Relaxed structures: CoZnO2

The crystal structure of CoZnO2 was changed from P3m1 to C2/m or R-3m. The composition was held, and the atoms and the lattice relaxed within each structure's symmetry.

CoZnO2 (P3m1), spin-polarized, relaxed in PBEsol (GPAW):
{"group": "P3m1", "cell": {"a": 3.187, "c": 15.649}, "sites": [["Co", "1a", 0, 0, 0.1697], ["Co", "1c", "2/3", "1/3", 0.0079], ["Co", "1c", "2/3", "1/3", 0.3311], ["O", "1a", 0, 0, 0.2941], ["O", "1a", 0, 0, 0.6257], ["O", "1a", 0, 0, 0.9637], ["O", "1c", "2/3", "1/3", 0.1307], ["O", "1c", "2/3", "1/3", 0.4566], ["O", "1c", "2/3", "1/3", 0.7948], ["Zn", "1a", 0, 0, 0.4999], ["Zn", "1a", 0, 0, 0.8375], ["Zn", "1c", "2/3", "1/3", 0.6687]]}

CoZnO2 (R-3m), started as C2/m, spin-polarized, relaxed in PBEsol (GPAW):
{"group": "R-3m", "cell": {"a": 2.931, "c": 15.169}, "sites": [["Co", "3b", 0, 0, 0.5], ["O", "6c", 0, 0, 0.2504], ["Zn", "3a", 0, 0, 0]]}

CoZnO2 (R-3m), started as C2/m, spin-polarized, relaxed in LDA (SIESTA):
{"group": "R-3m", "cell": {"a": 2.888, "c": 14.924}, "sites": [["Co", "3b", 0, 0, 0.5], ["O", "6c", 0, 0, 0.2502], ["Zn", "3a", 0, 0, 0]]}
